Relaxed structures: Na2LaYS4

In Na2LaYS4, a fraction x of the S atoms was replaced by Te. Every composition used one cell of 8 atoms with 4 of these sites, and the atoms and the lattice relaxed.

Na2LaYS4 (P2/m), relaxed in PBEsol (VASP):
{"group": "P2/m", "cell": {"a": 6.972, "b": 4.058, "c": 7.037, "beta": 109.65}, "sites": [["La", "1e", 0.5, 0.5, 0], ["Na", "1a", 0, 0, 0], ["Na", "1f", 0, 0.5, 0.5], ["S", "2m", 0.2663, 0, 0.7436], ["S", "2n", 0.2708, 0.5, 0.2673], ["Y", "1g", 0.5, 0, 0.5]]}

Na2LaYS4 (P2/m), relaxed in vdW-DF2 (VASP):
{"group": "P2/m", "cell": {"a": 7.136, "b": 4.168, "c": 7.229, "beta": 109.72}, "sites": [["La", "1e", 0.5, 0.5, 0], ["Na", "1a", 0, 0, 0], ["Na", "1f", 0, 0.5, 0.5], ["S", "2m", 0.2637, 0, 0.7425], ["S", "2n", 0.2685, 0.5, 0.2667], ["Y", "1g", 0.5, 0, 0.5]]}

Na2LaYTeS3 (Pm), relaxed in r2SCAN (VASP):
{"group": "Pm", "cell": {"a": 7.275, "b": 4.196, "c": 7.278, "beta": 108.19}, "sites": [["La", "1b", 0.4832, 0.5, 0.9899], ["Na", "1a", 0.9914, 0, 0.9722], ["Na", "1b", 0.0194, 0.5, 0.5253], ["S", "1a", 0.2631, 0, 0.7498], ["S", "1b", 0.2826, 0.5, 0.2742], ["S", "1b", 0.7068, 0.5, 0.7247], ["Te", "1a", 0.7659, 0, 0.2615], ["Y", "1a", 0.4875, 0, 0.5024]]}

Na2LaYTe2S2 (P2/m), unstable to distortion according to a learned potential, relaxed in vdW-DF2 (VASP):
{"group": "P2/m", "cell": {"a": 7.629, "b": 4.391, "c": 7.787, "beta": 106.68}, "sites": [["La", "1f", 0, 0.5, 0.5], ["Na", "1a", 0, 0, 0], ["Na", "1e", 0.5, 0.5, 0], ["S", "2n", 0.2827, 0.5, 0.3103], ["Te", "2m", 0.2555, 0, 0.7649], ["Y", "1g", 0.5, 0, 0.5]]}

Na2LaYTe2S2 (P2/m), unstable to distortion according to a learned potential, relaxed in r2SCAN (VASP):
{"group": "P2/m", "cell": {"a": 7.478, "b": 4.302, "c": 7.653, "beta": 107.03}, "sites": [["La", "1f", 0, 0.5, 0.5], ["Na", "1a", 0, 0, 0], ["Na", "1e", 0.5, 0.5, 0], ["S", "2n", 0.2811, 0.5, 0.3092], ["Te", "2m", 0.2566, 0, 0.7626], ["Y", "1g", 0.5, 0, 0.5]]}

Na2LaYTe3S (Pm), relaxed in r2SCAN (VASP):
{"group": "Pm", "cell": {"a": 7.654, "b": 4.419, "c": 7.752, "beta": 107.88}, "sites": [["La", "1b", 0.9906, 0.5, 0.5135], ["Na", "1a", 0.0013, 0, 0.0066], ["Na", "1b", 0.5169, 0.5, 0.989], ["S", "1b", 0.7142, 0.5, 0.6969], ["Te", "1a", 0.2568, 0, 0.7573], ["Te", "1a", 0.745, 0, 0.2526], ["Te", "1b", 0.2646, 0.5, 0.2696], ["Y", "1a", 0.5107, 0, 0.5146]]}
